Computed properties of TaSnPt2Se8 (Pm)

The starting structure is that of PtSe2 (P-3m1), with 1/4 of the Pt replaced by Ta and 1/4 of the Pt replaced by Sn in one ordered arrangement.

Method
The geometry is from r2SCAN+D3(BJ) (our DFT code, 500 eV cutoff) under symmetry constraints. Single-point runs followed with the hybrid HSE06+D3(BJ) (our DFT code) and LDA (VASP). Values from rVV10 (our DFT code) follow a separate relaxation.

Computing times, on virtual CPUs of a shared AMD EPYC server
Method | k-points | One run
r2SCAN+D3(BJ) (our DFT code) | 6×9×3 | 2.3 min on 2 CPUs
r2SCAN+D3(BJ) (VASP) | 6×9×3 | not given
rVV10 (our DFT code) | 6×9×3 | 2.8 min on 1 CPU
LDA (VASP) | 6×9×3 | not given
r2SCAN (our DFT code) | 6×9×3 | 64 s on 2 CPUs
HSE06+D3(BJ) (our DFT code) | 6×9×3 | 3.6 min on 12 CPUs
One run is the wall time to compute the 12-atom cell from scratch, at fixed geometry with those k-points, plus any analysis of its bands, orbitals and charges, which differs between methods.

HSE06+D3(BJ) tends to make a metal's bands too wide and its moments too large, so a GGA is often nearer to measurement. The density of states is a broadened average over interpolated bands, and can be 20% or more from the value at the Fermi level itself.

Structure
data_TaSnPt2Se8
_symmetry_space_group_name_H-M 'Pm'
_symmetry_Int_Tables_number 6
_cell_length_a 5.875
_cell_length_b 3.686
_cell_length_c 12.951
_cell_angle_alpha 90
_cell_angle_beta 90.63
_cell_angle_gamma 90
loop_
_atom_site_label
_atom_site_fract_x
_atom_site_fract_y
_atom_site_fract_z
Se1 0.279 0 0.1575
Se2 0.7636 0.5 0.0771
Se3 0.2587 0.5 0.4066
Se4 0.7576 0 0.3159
Se5 0.2262 0 0.685
Se6 0.7273 0.5 0.5993
Se7 0.2232 0.5 0.917
Se8 0.7647 0 0.8412
Sn1 0.9832 0 0.5025
Ta1 0.0261 0.5 0.2401
Pt1 0.0052 0 0.0013
Pt2 0.9851 0.5 0.7565

Properties
Property | r2SCAN+D3(BJ) | HSE06+D3(BJ) | rVV10 | LDA
Formation energy (eV/atom) | −0.521 | n/a | −0.406 | n/a
Volume per atom (Å³) | 23.37 | n/a | 24.18 | n/a
Density of states within 0.4 eV of E_F (states/eV per atom) | 0.23 | 0.19 | 0.30 | 0.27

It has no band gap in r2SCAN+D3(BJ), and the states at the Fermi level are mainly Ta d and Se p. It has none in HSE06+D3(BJ) either.

Stability
At 0 K, rVV10 finds a vibration that is very soft or unstable.